Relaxed structures: Ca2AgIn

In Ca2AgIn, one Ag atom in 8 was replaced by Pt, Au or Hg. All runs used one cell of 32 atoms, in which the atoms and the lattice relaxed.

Ca2AgIn (Fm-3m), relaxed in r2SCAN:
{"group": "Fm-3m", "cell": {"a": 7.539}, "sites": [["Ag", "4a", 0, 0, 0], ["Ca", "8c", 0.25, 0.25, 0.25], ["In", "4b", 0, 0, 0.5]]}

Ca2AgIn (Fm-3m), relaxed in HSE06:
{"group": "Fm-3m", "cell": {"a": 7.613}, "sites": [["Ag", "4a", 0, 0, 0], ["Ca", "8c", 0.25, 0.25, 0.25], ["In", "4b", 0, 0, 0.5]]}

Pt substituting for Ag in Ca2AgIn (Fm-3m), 1 in 8, relaxed in r2SCAN:
{"group": "Fm-3m", "cell": {"a": 15.011}, "sites": [["Ag", "4b", 0, 0, 0.5], ["Ag", "24d", 0, 0.25, 0.25], ["Ca", "32f", 0.1208, 0.1208, 0.1208], ["Ca", "32f", 0.1262, 0.1262, 0.3738], ["In", "8c", 0.25, 0.25, 0.25], ["In", "24e", 0, 0, 0.2536], ["Pt", "4a", 0, 0, 0]]}

Pt substituting for Ag in Ca2AgIn (Fm-3m), 1 in 8, relaxed in PBEsol:
{"group": "Fm-3m", "cell": {"a": 14.828}, "sites": [["Ag", "4b", 0, 0, 0.5], ["Ag", "24d", 0, 0.25, 0.25], ["Ca", "32f", 0.1211, 0.1211, 0.1211], ["Ca", "32f", 0.126, 0.126, 0.374], ["In", "8c", 0.25, 0.25, 0.25], ["In", "24e", 0, 0, 0.2532], ["Pt", "4a", 0, 0, 0]]}

Pt substituting for Ag in Ca2AgIn (Fm-3m), 1 in 8, relaxed in HSE06:
{"group": "Fm-3m", "cell": {"a": 15.149}, "sites": [["Ag", "4b", 0, 0, 0.5], ["Ag", "24d", 0, 0.25, 0.25], ["Ca", "32f", 0.1206, 0.1206, 0.1206], ["Ca", "32f", 0.1262, 0.1262, 0.3738], ["In", "8c", 0.25, 0.25, 0.25], ["In", "24e", 0, 0, 0.2536], ["Pt", "4a", 0, 0, 0]]}

Au substituting for Ag in Ca2AgIn (Fm-3m), 1 in 8, relaxed in r2SCAN:
{"group": "Fm-3m", "cell": {"a": 15.055}, "sites": [["Ag", "4b", 0, 0, 0.5], ["Ag", "24d", 0, 0.25, 0.25], ["Au", "4a", 0, 0, 0], ["Ca", "32f", 0.1232, 0.1232, 0.1232], ["Ca", "32f", 0.1257, 0.1257, 0.3743], ["In", "8c", 0.25, 0.25, 0.25], ["In", "24e", 0, 0, 0.2528]]}

Au substituting for Ag in Ca2AgIn (Fm-3m), 1 in 8, relaxed in PBEsol:
{"group": "Fm-3m", "cell": {"a": 14.871}, "sites": [["Ag", "4b", 0, 0, 0.5], ["Ag", "24d", 0, 0.25, 0.25], ["Au", "4a", 0, 0, 0], ["Ca", "32f", 0.1234, 0.1234, 0.1234], ["Ca", "32f", 0.1256, 0.1256, 0.3744], ["In", "8c", 0.25, 0.25, 0.25], ["In", "24e", 0, 0, 0.2524]]}

Au substituting for Ag in Ca2AgIn (Fm-3m), 1 in 8, relaxed in HSE06:
{"group": "Fm-3m", "cell": {"a": 15.199}, "sites": [["Ag", "4b", 0, 0, 0.5], ["Ag", "24d", 0, 0.25, 0.25], ["Au", "4a", 0, 0, 0], ["Ca", "32f", 0.1231, 0.1231, 0.1231], ["Ca", "32f", 0.1257, 0.1257, 0.3743], ["In", "8c", 0.25, 0.25, 0.25], ["In", "24e", 0, 0, 0.2527]]}

Hg substituting for Ag in Ca2AgIn (Fm-3m), 1 in 8, relaxed in r2SCAN:
{"group": "Fm-3m", "cell": {"a": 15.097}, "sites": [["Ag", "4b", 0, 0, 0.5], ["Ag", "24d", 0, 0.25, 0.25], ["Ca", "32f", 0.1251, 0.1251, 0.3749], ["Ca", "32f", 0.1255, 0.1255, 0.1255], ["Hg", "4a", 0, 0, 0], ["In", "8c", 0.25, 0.25, 0.25], ["In", "24e", 0, 0, 0.2508]]}

Hg substituting for Ag in Ca2AgIn (Fm-3m), 1 in 8, relaxed in PBEsol:
{"group": "Fm-3m", "cell": {"a": 14.914}, "sites": [["Ag", "4b", 0, 0, 0.5], ["Ag", "24d", 0, 0.25, 0.25], ["Ca", "32f", 0.1251, 0.1251, 0.3749], ["Ca", "32f", 0.1256, 0.1256, 0.1256], ["Hg", "4a", 0, 0, 0], ["In", "8c", 0.25, 0.25, 0.25], ["In", "24e", 0, 0, 0.2506]]}

Hg substituting for Ag in Ca2AgIn (Fm-3m), 1 in 8, relaxed in HSE06:
{"group": "Fm-3m", "cell": {"a": 15.242}, "sites": [["Ag", "4b", 0, 0, 0.5], ["Ag", "24d", 0, 0.25, 0.25], ["Ca", "32f", 0.1252, 0.1252, 0.3748], ["Ca", "32f", 0.1254, 0.1254, 0.1254], ["Hg", "4a", 0, 0, 0], ["In", "8c", 0.25, 0.25, 0.25], ["In", "24e", 0, 0, 0.2509]]}
